Computed properties of CsKCd2Cl6 (Fm-3m)

CsKCd2Cl6 was built from CsCdCl3 (Pm-3m) by replacing 50% of the Cs by K in an ordered pattern.

VASP relaxed the cell in PBEsol, with PBE PAW potentials (Cl, K_sv, Cd, Cs_sv), a 450 eV cutoff, Gaussian smearing of 0.02 eV. That geometry also served for the hybrid HSE06@PBE (GPAW). A copy was also relaxed with the machine-learned potential MACE-MPA-0.

Computing times, on virtual CPUs of a shared server
Method | k-points | One run
PBEsol (VASP) | 5×5×5 | not given
TPSS (Quantum ESPRESSO) | 5×5×5 | 4 min on 4 CPUs
HSE06@PBE (GPAW) | 3×3×3 | not given
MACE-MPA-0 | n/a | under 1 s on 1 CPU
One run is the wall time to compute the 10-atom cell from scratch, at fixed geometry with those k-points, plus any analysis of its bands, orbitals and charges, which differs between methods.

A machine-learned potential finds that this structure, once disturbed, distorts and gains at least 11 meV per atom.

Property | PBEsol | HSE06@PBE | MACE-MPA-0
Band gap (eV) | 1.69 | 3.08 | n/a
Formation energy (eV/atom) | −1.484 | n/a | −1.560
Volume per atom (Å³) | 27.86 | n/a | 29.90
Bulk modulus (GPa) | 36 | n/a | 26

In PBEsol the gap is direct in this ordered cell; the valence edge is mainly Cl p; the conduction edge is mainly Cd s.

At 0 K, PBEsol finds it unstable, with imaginary vibration at the zone centre (down to 53i cm⁻¹).

The crystal is cubic (Fm-3m). Its primitive cell in JSON:
{"lattice_angstrom": [[5.184, 0.0, 5.184], [0.0, 5.184, 5.184], [-5.184, 0.0, 5.184]], "species": ["Cl", "Cl", "Cl", "Cl", "Cl", "Cl", "Cd", "Cd", "K", "Cs"], "fractional": [[0.0, 0.5, 0.0], [0.5, 0.5, 0.5], [0.0, 0.5, 0.5], [0.5, 0.5, 0.0], [0.5, 0.0, 0.0], [0.0, 0.0, 0.5], [0.25, 0.5, 0.75], [0.75, 0.5, 0.25], [0.0, 0.0, 0.0], [0.5, 0.0, 0.5]]}